Relaxed structures: TiRh2Sn

In TiRh2Sn, a fraction x of the Sn atoms was replaced by Ge. Every composition used one cell of 12 atoms with 3 of these sites, and the atoms and the lattice relaxed.

TiRh2Sn (Immm), relaxed in r2SCAN (our DFT code):
{"group": "Immm", "cell": {"a": 4.119, "b": 4.12, "c": 7.313}, "sites": [["Rh", "4j", 0, 0.5, 0.25], ["Sn", "2c", 0, 0, 0.5], ["Ti", "2a", 0, 0, 0]]}

TiRh2Sn (Immm), relaxed in PBEsol (our DFT code):
{"group": "Immm", "cell": {"a": 4.086, "b": 4.087, "c": 7.311}, "sites": [["Rh", "4j", 0, 0.5, 0.25], ["Sn", "2c", 0, 0, 0.5], ["Ti", "2a", 0, 0, 0]]}

TiRh2Sn (Immm), relaxed in SG4 (VASP):
{"group": "Immm", "cell": {"a": 4.087, "b": 4.088, "c": 7.314}, "sites": [["Rh", "4j", 0, 0.5, 0.25], ["Sn", "2c", 0, 0, 0.5], ["Ti", "2a", 0, 0, 0]]}

TiRh2Sn (started in Immm), relaxed in optB88-vdW (VASP):
{"group": "I4/mmm", "cell": {"a": 4.145, "c": 7.364}, "sites": [["Rh", "4d", 0, 0.5, 0.25], ["Sn", "2b", 0, 0, 0.5], ["Ti", "2a", 0, 0, 0]]}

TiRh2Sn (Immm), relaxed in r2SCAN+SOC (our DFT code):
{"group": "Immm", "cell": {"a": 4.117, "b": 4.119, "c": 7.318}, "sites": [["Rh", "4j", 0, 0.5, 0.2501], ["Sn", "2c", 0, 0, 0.5], ["Ti", "2a", 0, 0, 0]]}

TiRh2Sn (Immm), relaxed in HSE12 (our DFT code):
{"group": "Immm", "cell": {"a": 4.105, "b": 4.106, "c": 7.232}, "sites": [["Rh", "4j", 0, 0.5, 0.2501], ["Sn", "2c", 0, 0, 0.5], ["Ti", "2a", 0, 0, 0]]}

TiRh2Sn (Immm), relaxed in HSE06 (our DFT code):
{"group": "Immm", "cell": {"a": 4.109, "b": 4.11, "c": 7.26}, "sites": [["Rh", "4j", 0, 0.5, 0.2501], ["Sn", "2c", 0, 0, 0.5], ["Ti", "2a", 0, 0, 0]]}

Ti3Rh6Sn2Ge (Immm), relaxed in PBEsol (our DFT code):
{"group": "Immm", "cell": {"a": 4.062, "b": 7.163, "c": 12.215}, "sites": [["Ge", "2d", 0, 0.5, 0], ["Rh", "4h", 0, 0.2219, 0.5], ["Rh", "8l", 0, 0.2646, 0.1644], ["Sn", "4j", 0, 0.5, 0.3401], ["Ti", "2a", 0, 0, 0], ["Ti", "4i", 0, 0, 0.3317]]}

Ti3Rh6Sn2Ge (Immm), relaxed in SG4 (VASP):
{"group": "Immm", "cell": {"a": 4.064, "b": 7.164, "c": 12.217}, "sites": [["Ge", "2d", 0, 0.5, 0], ["Rh", "4h", 0, 0.2221, 0.5], ["Rh", "8l", 0, 0.2643, 0.1644], ["Sn", "4j", 0, 0.5, 0.3401], ["Ti", "2a", 0, 0, 0], ["Ti", "4i", 0, 0, 0.3315]]}

Ti3Rh6Sn2Ge (Immm), relaxed in optB88-vdW (VASP):
{"group": "Immm", "cell": {"a": 4.112, "b": 7.251, "c": 12.375}, "sites": [["Ge", "2d", 0, 0.5, 0], ["Rh", "4h", 0, 0.2245, 0.5], ["Rh", "8l", 0, 0.263, 0.1645], ["Sn", "4j", 0, 0.5, 0.3393], ["Ti", "2a", 0, 0, 0], ["Ti", "4i", 0, 0, 0.3325]]}

Ti3Rh6Sn2Ge (Immm), relaxed in r2SCAN+SOC (our DFT code):
{"group": "Immm", "cell": {"a": 4.09, "b": 7.178, "c": 12.3}, "sites": [["Ge", "2d", 0, 0.5, 0], ["Rh", "4h", 0, 0.2229, 0.5], ["Rh", "8l", 0, 0.2642, 0.1642], ["Sn", "4j", 0, 0.5, 0.3395], ["Ti", "2a", 0, 0, 0], ["Ti", "4i", 0, 0, 0.3323]]}

Ti3Rh6Sn2Ge (Immm), relaxed in HSE12 (our DFT code):
{"group": "Immm", "cell": {"a": 4.054, "b": 7.174, "c": 12.194}, "sites": [["Ge", "2d", 0, 0.5, 0], ["Rh", "4h", 0, 0.237, 0.5], ["Rh", "8l", 0, 0.2577, 0.1638], ["Sn", "4j", 0, 0.5, 0.3347], ["Ti", "2a", 0, 0, 0], ["Ti", "4i", 0, 0, 0.3363]]}

Ti3Rh6Sn2Ge (Immm), relaxed in HSE06 (our DFT code):
{"group": "Immm", "cell": {"a": 4.057, "b": 7.202, "c": 12.204}, "sites": [["Ge", "2d", 0, 0.5, 0], ["Rh", "4h", 0, 0.2369, 0.5], ["Rh", "8l", 0, 0.2577, 0.1637], ["Sn", "4j", 0, 0.5, 0.3346], ["Ti", "2a", 0, 0, 0], ["Ti", "4i", 0, 0, 0.3364]]}

Ti3Rh6SnGe2 (Immm), relaxed in PBEsol (our DFT code):
{"group": "Immm", "cell": {"a": 3.985, "b": 7.197, "c": 11.994}, "sites": [["Ge", "4j", 0, 0.5, 0.3309], ["Rh", "4h", 0, 0.2669, 0.5], ["Rh", "8l", 0, 0.2415, 0.1687], ["Sn", "2d", 0, 0.5, 0], ["Ti", "2a", 0, 0, 0], ["Ti", "4i", 0, 0, 0.3305]]}

Ti3Rh6SnGe2 (Immm), relaxed in HSE12 (our DFT code):
{"group": "Immm", "cell": {"a": 4.003, "b": 7.128, "c": 12.032}, "sites": [["Ge", "4j", 0, 0.5, 0.3326], ["Rh", "4h", 0, 0.2634, 0.5], ["Rh", "8l", 0, 0.244, 0.1687], ["Sn", "2d", 0, 0.5, 0], ["Ti", "2a", 0, 0, 0], ["Ti", "4i", 0, 0, 0.3299]]}

TiRh2Ge (I4/mmm), relaxed in r2SCAN (our DFT code):
{"group": "I4/mmm", "cell": {"a": 3.959, "c": 7.185}, "sites": [["Ge", "2b", 0, 0, 0.5], ["Rh", "4d", 0, 0.5, 0.25], ["Ti", "2a", 0, 0, 0]]}

TiRh2Ge (started in I4/mmm), relaxed in PBEsol (our DFT code):
{"group": "Immm", "cell": {"a": 3.933, "b": 3.934, "c": 7.168}, "sites": [["Ge", "2c", 0, 0, 0.5], ["Rh", "4j", 0, 0.5, 0.2499], ["Ti", "2a", 0, 0, 0]]}

TiRh2Ge (started in I4/mmm), relaxed in SG4 (VASP):
{"group": "Immm", "cell": {"a": 3.934, "b": 3.934, "c": 7.171}, "sites": [["Ge", "2c", 0, 0, 0.5], ["Rh", "4j", 0, 0.5, 0.2499], ["Ti", "2a", 0, 0, 0]]}

TiRh2Ge (I4/mmm), relaxed in r2SCAN+SOC (our DFT code):
{"group": "I4/mmm", "cell": {"a": 3.959, "c": 7.187}, "sites": [["Ge", "2b", 0, 0, 0.5], ["Rh", "4d", 0, 0.5, 0.25], ["Ti", "2a", 0, 0, 0]]}

TiRh2Ge (I4/mmm), relaxed in HSE12 (our DFT code):
{"group": "I4/mmm", "cell": {"a": 3.954, "c": 7.079}, "sites": [["Ge", "2b", 0, 0, 0.5], ["Rh", "4d", 0, 0.5, 0.25], ["Ti", "2a", 0, 0, 0]]}

TiRh2Ge (I4/mmm), relaxed in HSE06 (our DFT code):
{"group": "I4/mmm", "cell": {"a": 3.957, "c": 7.109}, "sites": [["Ge", "2b", 0, 0, 0.5], ["Rh", "4d", 0, 0.5, 0.25], ["Ti", "2a", 0, 0, 0]]}
